Relaxed structures: ZrPtSi2

Superlattices of ZrPtSi2 and TiPtSi2 were built with (001) interfaces. Each has n planes of Zr and then n of Ti, and n was varied. Indices refer to the conventional cell of the ordered crystal (Cmcm). Each stands free: its atoms and lattice relaxed, so the two kinds of layer share one in-plane lattice. The two pure crystals are given unstrained, in the same structure.

ZrPtSi2 (Cmcm), relaxed in PBEsol:
{"group": "Cmcm", "cell": {"a": 3.717, "b": 17.808, "c": 3.912}, "sites": [["Pt", "4c", 0, 0.3329, 0.75], ["Si", "4c", 0, 0.2535, 0.25], ["Si", "4c", 0, 0.4644, 0.75], ["Zr", "4c", 0, 0.0818, 0.75]]}

ZrPtSi2 (Cmcm), relaxed in r2SCAN+SOC:
{"group": "Cmcm", "cell": {"a": 3.761, "b": 17.801, "c": 3.918}, "sites": [["Pt", "4c", 0, 0.3322, 0.75], ["Si", "4c", 0, 0.2526, 0.25], ["Si", "4c", 0, 0.464, 0.75], ["Zr", "4c", 0, 0.0814, 0.75]]}

ZrPtSi2 (Cmcm), relaxed in HSE06:
{"group": "Cmcm", "cell": {"a": 3.74, "b": 17.805, "c": 3.91}, "sites": [["Pt", "4c", 0, 0.3325, 0.75], ["Si", "4c", 0, 0.2529, 0.25], ["Si", "4c", 0, 0.4642, 0.75], ["Zr", "4c", 0, 0.0818, 0.75]]}

ZrPtSi2 (Cmcm), relaxed in HSEsol:
{"group": "Cmcm", "cell": {"a": 3.712, "b": 17.715, "c": 3.891}, "sites": [["Pt", "4c", 0, 0.3327, 0.75], ["Si", "4c", 0, 0.2531, 0.25], ["Si", "4c", 0, 0.4643, 0.75], ["Zr", "4c", 0, 0.0821, 0.75]]}

ZrTiPt2Si4 (Amm2), 1 + 1 superlattice, relaxed in PBEsol:
{"group": "Amm2", "cell": {"a": 3.861, "b": 3.633, "c": 17.938}, "sites": [["Pt", "2a", 0, 0, 0.3344], ["Pt", "2b", 0.5, 0, 0.6664], ["Si", "2a", 0, 0, 0.4661], ["Si", "2a", 0, 0, 0.7457], ["Si", "2b", 0.5, 0, 0.2544], ["Si", "2b", 0.5, 0, 0.5377], ["Ti", "2a", 0, 0, 0.0753], ["Zr", "2b", 0.5, 0, 0.92]]}

ZrTiPt2Si4 (Amm2), 1 + 1 superlattice, relaxed in r2SCAN+SOC:
{"group": "Amm2", "cell": {"a": 3.865, "b": 3.679, "c": 17.917}, "sites": [["Pt", "2a", 0, 0, 0.3329], ["Pt", "2b", 0.5, 0, 0.6663], ["Si", "2a", 0, 0, 0.4619], ["Si", "2a", 0, 0, 0.7466], ["Si", "2b", 0.5, 0, 0.2533], ["Si", "2b", 0.5, 0, 0.5342], ["Ti", "2b", 0.5, 0, 0.9251], ["Zr", "2a", 0, 0, 0.0796]]}

ZrTiPt2Si4 (Amm2), 1 + 1 superlattice, relaxed in HSE06:
{"group": "Amm2", "cell": {"a": 3.858, "b": 3.648, "c": 17.94}, "sites": [["Pt", "2a", 0, 0, 0.334], ["Pt", "2b", 0.5, 0, 0.6666], ["Si", "2a", 0, 0, 0.466], ["Si", "2a", 0, 0, 0.7462], ["Si", "2b", 0.5, 0, 0.254], ["Si", "2b", 0.5, 0, 0.5378], ["Ti", "2a", 0, 0, 0.0751], ["Zr", "2b", 0.5, 0, 0.9203]]}

ZrTiPt2Si4 (Amm2), 1 + 1 superlattice, relaxed in HSEsol:
{"group": "Amm2", "cell": {"a": 3.839, "b": 3.619, "c": 17.851}, "sites": [["Pt", "2a", 0, 0, 0.3342], ["Pt", "2b", 0.5, 0, 0.6664], ["Si", "2a", 0, 0, 0.466], ["Si", "2a", 0, 0, 0.7459], ["Si", "2b", 0.5, 0, 0.2542], ["Si", "2b", 0.5, 0, 0.5378], ["Ti", "2a", 0, 0, 0.0755], ["Zr", "2b", 0.5, 0, 0.92]]}

ZrTiPt2Si4 (C2/m), 2 + 2 superlattice, relaxed in PBEsol:
{"group": "C2/m", "cell": {"a": 17.948, "b": 3.628, "c": 7.719, "beta": 90.01}, "sites": [["Pt", "4i", 0.1654, 0.5, 0.6197], ["Pt", "4i", 0.1665, 0.5, 0.1295], ["Si", "4i", 0.0358, 0.5, 0.1294], ["Si", "4i", 0.036, 0.5, 0.6211], ["Si", "4i", 0.2442, 0.5, 0.8739], ["Si", "4i", 0.2472, 0.5, 0.3758], ["Ti", "4i", 0.0737, 0, 0.3759], ["Zr", "4i", 0.0818, 0, 0.8746]]}

ZrTiPt2Si4 (C2/m), 2 + 2 superlattice, relaxed in r2SCAN+SOC:
{"group": "C2/m", "cell": {"a": 17.933, "b": 3.675, "c": 7.723, "beta": 90.01}, "sites": [["Pt", "4i", 0.1663, 0.5, 0.6205], ["Pt", "4i", 0.1671, 0.5, 0.1289], ["Si", "4i", 0.0361, 0.5, 0.1297], ["Si", "4i", 0.0365, 0.5, 0.6209], ["Si", "4i", 0.2455, 0.5, 0.8739], ["Si", "4i", 0.2479, 0.5, 0.3759], ["Ti", "4i", 0.0731, 0, 0.3761], ["Zr", "4i", 0.0813, 0, 0.8746]]}

ZrTiPt2Si4 (C2/m), 2 + 2 superlattice, relaxed in HSE06:
{"group": "C2/m", "cell": {"a": 17.945, "b": 3.641, "c": 7.717, "beta": 90.01}, "sites": [["Pt", "4i", 0.1657, 0.5, 0.6193], ["Pt", "4i", 0.1668, 0.5, 0.1298], ["Si", "4i", 0.0359, 0.5, 0.1298], ["Si", "4i", 0.0362, 0.5, 0.6208], ["Si", "4i", 0.2445, 0.5, 0.8738], ["Si", "4i", 0.2476, 0.5, 0.3759], ["Ti", "4i", 0.0735, 0, 0.3761], ["Zr", "4i", 0.0816, 0, 0.8745]]}

ZrTiPt2Si4 (C2/m), 2 + 2 superlattice, relaxed in HSEsol:
{"group": "C2/m", "cell": {"a": 17.854, "b": 3.609, "c": 7.683, "beta": 90.0}, "sites": [["Pt", "4i", 0.1654, 0.5, 0.6191], ["Pt", "4i", 0.1666, 0.5, 0.1299], ["Si", "4i", 0.0358, 0.5, 0.1299], ["Si", "4i", 0.0361, 0.5, 0.6208], ["Si", "4i", 0.2441, 0.5, 0.8737], ["Si", "4i", 0.2473, 0.5, 0.3758], ["Ti", "4i", 0.0738, 0, 0.3761], ["Zr", "4i", 0.082, 0, 0.8745]]}

TiPtSi2 (Cmcm), relaxed in PBEsol:
{"group": "Cmcm", "cell": {"a": 3.529, "b": 18.052, "c": 3.809}, "sites": [["Pt", "4c", 0, 0.3354, 0.75], ["Si", "4c", 0, 0.2555, 0.25], ["Si", "4c", 0, 0.4641, 0.75], ["Ti", "4c", 0, 0.074, 0.75]]}

TiPtSi2 (Cmcm), relaxed in r2SCAN+SOC:
{"group": "Cmcm", "cell": {"a": 3.579, "b": 18.02, "c": 3.808}, "sites": [["Pt", "4c", 0, 0.3346, 0.75], ["Si", "4c", 0, 0.2544, 0.25], ["Si", "4c", 0, 0.4637, 0.75], ["Ti", "4c", 0, 0.0735, 0.75]]}

TiPtSi2 (Cmcm), relaxed in HSE06:
{"group": "Cmcm", "cell": {"a": 3.543, "b": 18.052, "c": 3.8}, "sites": [["Pt", "4c", 0, 0.3351, 0.75], ["Si", "4c", 0, 0.255, 0.25], ["Si", "4c", 0, 0.4639, 0.75], ["Ti", "4c", 0, 0.0735, 0.75]]}

TiPtSi2 (Cmcm), relaxed in HSEsol:
{"group": "Cmcm", "cell": {"a": 3.509, "b": 17.955, "c": 3.785}, "sites": [["Pt", "4c", 0, 0.3353, 0.75], ["Si", "4c", 0, 0.2555, 0.25], ["Si", "4c", 0, 0.464, 0.75], ["Ti", "4c", 0, 0.0739, 0.75]]}
